Crystal record: BaMgZnGa2 (C2)

BaMgZnGa2 was modelled from BaMgZnGa2 (I-4m2) by rearranging the Mg and Zn atoms into a pattern of space group C2.

We optimised the atoms and lattice with plane-wave r2SCAN in VASP, keeping the symmetry. For comparison we relaxed it with PBEsol (VASP) and the machine-learned potential MACE-MPA-0.

Computing times, on virtual CPUs of a shared Intel Xeon server
Method | k-points | One run
r2SCAN (VASP) | 6×6×6 | not given
r2SCAN (GPAW) | 6×6×6 | 44 min on 8 CPUs
PBEsol (VASP) | 6×6×6 | not given
MS-PBEl (VASP) | 6×6×6 | not given
MACE-MPA-0 | n/a | under 1 s on 1 CPU
One run is the wall time to compute the 15-atom cell from scratch, at fixed geometry with those k-points, plus any analysis of its bands, orbitals and charges, which differs between methods.

The density of states is a broadened average over interpolated bands, and can be 20% or more from the value at the Fermi level itself. The k-mesh alone can make changes of about 3% in the density of states, so its trend here is hardly resolved.

Method | Formation energy (eV/atom) | Volume per atom (Å³) | Bulk modulus (GPa) | Density of states within 0.4 eV of E_F (states/eV per atom)
r2SCAN | −0.383 | 23.70 | n/a | 0.43
PBEsol | −0.349 | 23.01 | n/a | 0.46
MACE-MPA-0 | −0.335 | 24.50 | 37 | n/a

It has no band gap in r2SCAN.

At 0 K, MACE-MPA-0 finds no imaginary vibration in a supercell of 60 atoms.

data_BaMgZnGa2
_symmetry_space_group_name_H-M 'C2'
_symmetry_Int_Tables_number 5
_cell_length_a 6.508
_cell_length_b 19.528
_cell_length_c 6.462
_cell_angle_alpha 90
_cell_angle_beta 120.03
_cell_angle_gamma 90
loop_
_atom_site_label
_atom_site_fract_x
_atom_site_fract_y
_atom_site_fract_z
Mg1 0 0.418 0.5
Mg2 0 0.7478 0.5
Zn1 0 0.0807 0.5
Mg3 0 0.918 0.5
Zn2 0 0.2511 0.5
Zn3 0 0.5842 0.5
Ga1 0.1233 0.8302 0.2288
Ga2 0.1094 0.1623 0.247
Ga3 0.1161 0.5077 0.235
Ba1 0 0.0025 0
Ba2 0 0.3309 0
Ba3 0 0.6664 0